Relaxed structures: SbBN2

Films of SbBN2 with (11-20) faces were cut to different thicknesses. Each has the bulk's composition, and bare surfaces. Indices refer to the conventional cell of the ordered crystal (R3m). The in-plane lattice was held at the bulk's, and all atoms relaxed.

The (11-20) surface of SbBN2 (R3m), 4.3 Å film, relaxed in PBEsol (Quantum ESPRESSO) (doubtful: the cells may differ in a second way, such as a distortion that only some of them made, so their differences needn't come from the stated change):
12
Lattice="6.09 0.0014 0 -1.3717 4.8123 0 0 0 15.8788" pbc="T T F"
Sb -0.44 2.458 6.142
N 0.112 4.464 6.305
B 2.712 0.048 6.96
N 3.042 1.516 7.201
N 0.625 1.967 7.939
B 2.031 2.462 7.939
N 2.07 3.994 7.939
Sb -1.314 4.689 7.939
N 3.042 1.516 8.678
B 2.712 0.048 8.919
N 0.112 4.464 9.574
Sb -0.44 2.458 9.737

The (11-20) surface of SbBN2 (R3m), 5.8 Å film, relaxed in PBEsol (Quantum ESPRESSO) (doubtful: the cells may differ in a second way, such as a distortion that only some of them made, so their differences needn't come from the stated change):
16
Lattice="6.09 0.0014 0 -1.3717 4.8123 0 0 0 17.3182" pbc="T T F"
Sb 0.634 2.252 5.947
N 0.356 4.312 6.25
N 2.477 1.833 6.877
B 2.642 0.327 6.99
Sb 4.671 4.298 7.566
N -0.2 1.526 7.749
B 2.489 2.721 8.034
N 2.073 4.392 8.034
B 3.175 0.315 9.284
N 2.759 1.986 9.285
N -0.886 3.932 9.569
Sb 5.357 1.892 9.752
B 1.957 2.733 10.328
N 1.791 4.239 10.441
N 1.042 1.906 11.069
Sb -0.051 4.658 11.371

The (11-20) surface of SbBN2 (R3m), 7.2 Å film, relaxed in PBEsol (Quantum ESPRESSO) (doubtful: the cells may differ in a second way, such as a distortion that only some of them made, so their differences needn't come from the stated change):
20
Lattice="6.09 0.0014 0 -1.3717 4.8123 0 0 0 18.7576" pbc="T T F"
Sb 1.005 2.372 5.673
N 0.526 4.372 6.031
N 2.699 1.8 6.895
B 2.725 0.281 6.987
Sb 4.76 4.556 7.359
N 0.424 1.85 7.7
B 1.984 2.366 8.107
N 1.882 4.298 8.124
B 2.991 0.183 9.379
N 2.46 1.74 9.379
Sb 5.072 1.999 9.379
N -0.945 4.035 9.379
N 1.882 4.298 10.634
B 1.984 2.366 10.65
N 0.424 1.85 11.057
Sb 4.76 4.556 11.398
B 2.725 0.281 11.771
N 2.699 1.8 11.862
N 0.526 4.372 12.727
Sb 1.005 2.372 13.085

The (11-20) surface of SbBN2 (R3m), 8.6 Å film, relaxed in PBEsol (Quantum ESPRESSO) (doubtful: the cells may differ in a second way, such as a distortion that only some of them made, so their differences needn't come from the stated change):
24
Lattice="6.09 0.0014 0 -1.3717 4.8123 0 0 0 20.197" pbc="T T F"
Sb 1.683 2.528 5.726
N 1.073 4.568 6.106
Sb -0.991 4.386 6.611
N 0.079 1.633 6.744
B 2.971 0.412 7.311
N 2.846 1.921 7.414
N 1.957 4.268 8.415
B 2.215 2.785 8.452
N -0.586 4.036 8.661
Sb 5.546 1.894 8.772
B 0.729 4.388 9.306
N 1.46 2.077 9.476
N 0.775 4.483 10.721
B 1.414 1.982 10.891
Sb 4.86 4.3 11.425
N 0.1 1.629 11.536
B 2.901 0.379 11.745
N 2.643 1.861 11.782
N 2.16 4.327 12.783
B 2.285 2.818 12.886
N -0.607 4.039 13.453
Sb -0.305 1.98 13.586
N 1.759 2.162 14.091
Sb 2.369 0.122 14.471
